Relaxed structures: Hf2Pd2Cu2InGa

One point defect at a time was put into Hf2Pd2Cu2InGa: Ga vacancy; N interstitial. The perfect cell has 32 atoms. Its lattice was held, and the atoms relaxed.

Hf2Pd2Cu2InGa (P-4m2), relaxed in r2SCAN:
{"group": "P-4m2", "cell": {"a": 4.478, "c": 6.432}, "sites": [["Cu", "2g", 0, 0.5, 0.7372], ["Ga", "1d", 0, 0, 0.5], ["Hf", "1a", 0, 0, 0], ["Hf", "1c", 0.5, 0.5, 0.5], ["In", "1b", 0.5, 0.5, 0], ["Pd", "2g", 0, 0.5, 0.263]]}

Hf2Pd2Cu2InGa (P-4m2), relaxed in PBEsol:
{"group": "P-4m2", "cell": {"a": 4.454, "c": 6.397}, "sites": [["Cu", "2g", 0, 0.5, 0.7372], ["Ga", "1d", 0, 0, 0.5], ["Hf", "1a", 0, 0, 0], ["Hf", "1c", 0.5, 0.5, 0.5], ["In", "1b", 0.5, 0.5, 0], ["Pd", "2g", 0, 0.5, 0.2629]]}

A neutral Ga vacancy in Hf2Pd2Cu2InGa (P-4m2), 32-atom cell, relaxed in r2SCAN:
{"group": "I-4m2", "cell": {"a": 8.957, "c": 12.864}, "sites": [["Cu", "8i", 0, 0.2538, 0.3673], ["Cu", "8i", 0, 0.2547, 0.8684], ["Ga", "2c", 0, 0.5, 0.25], ["Ga", "4e", 0, 0, 0.2504], ["Hf", "2a", 0, 0, 0], ["Hf", "2b", 0, 0, 0.5], ["Hf", "4f", 0, 0.5, 0.001], ["Hf", "8h", 0.2492, 0.2508, 0.75], ["In", "8g", 0.2499, 0.2499, 0.5], ["Pd", "8i", 0, 0.2504, 0.1322], ["Pd", "8i", 0, 0.2562, 0.6329]]}

A neutral Ga vacancy in Hf2Pd2Cu2InGa (P-4m2), 32-atom cell, relaxed in PBEsol:
{"group": "I-4m2", "cell": {"a": 8.909, "c": 12.794}, "sites": [["Cu", "8i", 0, 0.2419, 0.1179], ["Cu", "8i", 0, 0.2473, 0.6171], ["Ga", "2b", 0, 0, 0.5], ["Ga", "4f", 0, 0.5, 0.5007], ["Hf", "2c", 0, 0.5, 0.25], ["Hf", "2d", 0, 0.5, 0.75], ["Hf", "4e", 0, 0, 0.2524], ["Hf", "8g", 0.2492, 0.2492, 0], ["In", "8h", 0.2498, 0.2501, 0.75], ["Pd", "8i", 0, 0.2422, 0.883], ["Pd", "8i", 0, 0.2506, 0.3823]]}

A neutral N interstitial in Hf2Pd2Cu2InGa (P-4m2), 32-atom cell, relaxed in r2SCAN:
33
Lattice="0 8.9565 0 -8.9565 0 0 4.4783 4.4783 6.4319" pbc="T T T"
In -6.798 2.222 0.027
In -2.409 6.672 0.133
Hf -0.044 4.405 0.165
Hf -4.648 8.958 0.216
Cu -2.028 8.987 1.549
Pd -4.41 2.325 1.561
Cu -6.68 4.611 1.573
Pd -0.07 6.92 1.562
Pd -0.038 2.089 1.794
Cu -2.23 4.407 1.762
Pd -4.658 6.729 1.834
Cu -7.069 9.009 1.799
Ga -4.32 4.568 3.048
Ga 0.032 4.509 3.05
Ga -4.531 9.048 3.143
Hf -6.567 2.421 3.234
Hf -2.263 6.77 3.208
Hf -2.286 11.136 3.245
Hf 2.069 6.757 3.267
Ga -0.112 8.921 3.408
N -5.307 3.578 4.437
Pd -2.045 4.5 4.648
Cu -4.529 6.996 4.638
Pd 2.239 9.078 4.717
Cu 0.038 11.307 4.672
Pd -2.394 8.956 4.842
Pd 1.75 4.577 4.941
Cu -0.093 6.616 4.911
Cu -4.479 10.808 4.955
Hf -4.498 4.497 6.079
In 2.296 6.779 6.404
Hf -0.022 9.007 6.419
In -2.266 11.272 6.413

A neutral N interstitial in Hf2Pd2Cu2InGa (P-4m2), 32-atom cell, relaxed in PBEsol:
33
Lattice="0 8.9088 0 -8.9088 0 0 4.4544 4.4544 6.3971" pbc="T T T"
In -6.762 2.21 0.027
In -2.394 6.641 0.126
Hf -0.041 4.376 0.171
Hf -4.615 8.911 0.213
Pd -4.396 2.328 1.552
Cu -6.629 4.58 1.572
Pd -0.067 6.881 1.554
Cu -2.014 8.94 1.552
Cu -2.228 4.39 1.745
Pd -0.039 2.072 1.784
Pd -4.626 6.691 1.815
Cu -7.03 8.956 1.787
Ga -4.301 4.545 3.045
Ga 0.024 4.488 3.03
Ga -4.504 9.003 3.114
Hf -6.542 2.392 3.212
Hf -2.249 6.735 3.189
Hf 2.062 6.718 3.247
Hf -2.284 11.083 3.227
Ga -0.107 8.872 3.398
N -5.295 3.55 4.429
Pd -2.039 4.479 4.626
Cu -4.505 6.96 4.609
Cu 0.028 11.264 4.643
Pd 2.24 9.019 4.698
Pd -2.386 8.91 4.813
Pd 1.757 4.554 4.894
Cu -0.091 6.572 4.883
Cu -4.459 10.751 4.93
Hf -4.47 4.478 6.058
In 2.282 6.74 6.373
Hf -0.019 8.965 6.374
In -2.251 11.213 6.378
